Relaxed structures: PtCu3

The amount of Pb in PtCu3 was varied, by putting it in place of one Pt atom in cells of 32 and 16 atoms. In each cell the atoms and the lattice relaxed.

Pb substituting for Pt in PtCu3 (Pm-3m), 12.5% Pb, relaxed in PBE (VASP):
{"group": "Pm-3m", "cell": {"a": 7.511}, "sites": [["Cu", "12i", 0, 0.2572, 0.2572], ["Cu", "12j", 0.2515, 0.2515, 0.5], ["Pb", "1a", 0, 0, 0], ["Pt", "1b", 0.5, 0.5, 0.5], ["Pt", "3c", 0, 0.5, 0.5], ["Pt", "3d", 0, 0, 0.5]]}

Pb substituting for Pt in PtCu3 (Pm-3m), 25% Pb, relaxed in PBE (VASP):
{"group": "Im-3m", "cell": {"a": 7.572}, "sites": [["Cu", "24h", 0, 0.2564, 0.2564], ["Pb", "2a", 0, 0, 0], ["Pt", "6b", 0, 0, 0.5]]}
